Y4BSe3 (Cmmm)

The starting structure is a calculated one from the Alexandria database (agm006030934).

Method
The geometry is from r2SCAN (our DFT code, 500 eV cutoff) under symmetry constraints. Values from the hybrid HSE06 (our DFT code), PBEsol (our DFT code) and the machine-learned potential PET-OMat-S follow a separate relaxation.

Computing times, on virtual CPUs of a shared Intel Xeon server
Method | k-points | One run
r2SCAN (our DFT code) | 5×5×9 | 3.7 min on 1 CPU
PBEsol (our DFT code) | 5×5×9 | 1.7 min on 1 CPU
r2SCAN+SOC (our DFT code) | 5×5×9 | 2.2 min on 4 CPUs
r2SCAN-L (VASP) | 5×5×9 | not given
HSE06 (our DFT code) | 4×4×7 | 3.8 min on 2 CPUs
HSEsol (our DFT code) | 4×4×7 | 4.1 min on 2 CPUs
PET-OMat-S | n/a | under 1 s on 1 CPU
One run is the wall time to compute the 8-atom cell from scratch, at fixed geometry with those k-points, plus any analysis of its bands, orbitals and charges, which differs between methods.

HSE06 tends to make a metal's bands too wide and its moments too large, so a GGA is often nearer to measurement. The density of states is a broadened average over interpolated bands, and can be 20% or more from the value at the Fermi level itself.

Structure
The crystal is orthorhombic (Cmmm). Its primitive cell in extended XYZ format, in Å:
8
Lattice="4.0774 -5.6954 0 4.0774 5.6954 0 0 0 3.9763" pbc="T T T"
B 4.077 0 1.988
Se 0 0 1.988
Se 2.039 2.848 0
Se 2.039 -2.848 0
Y 2.289 0 0
Y 5.866 0 0
Y 4.077 -2.605 1.988
Y 4.077 2.605 1.988

Properties
Property | r2SCAN | HSE06 | PBEsol | PET-OMat-S
Formation energy (eV/atom) | −1.724 | −1.683 | −1.530 | −1.484
Volume per atom (Å³) | 23.09 | 22.88 | 22.16 | 23.10
Bulk modulus (GPa) | 80 | 80 | 83 | 74
Density of states within 0.4 eV of E_F (states/eV per atom) | 0.27 | 0.23 | 0.30 | n/a
Shear modulus (GPa) | 55 | 56 | 54 | 48
Debye temperature from elasticity (K) | 368 | 370 | 364 | 345

It has no band gap in r2SCAN, and the states at the Fermi level are mainly Y d. It has none in HSE06 or HSEsol either.

Stability
At 0 K, PBEsol finds no imaginary vibration at the zone centre.